Relaxed structures: RuAl

In RuAl, every Al atom was replaced by Si or Ir. Each began in the structure of RuAl, and the atoms and the lattice relaxed within its symmetry.

RuSi (Pm-3m), held on the lattice of RuAl, relaxed in PBE (VASP):
{"group": "Pm-3m", "cell": {"a": 3.003}, "sites": [["Ru", "1b", 0.5, 0.5, 0.5], ["Si", "1a", 0, 0, 0]]}
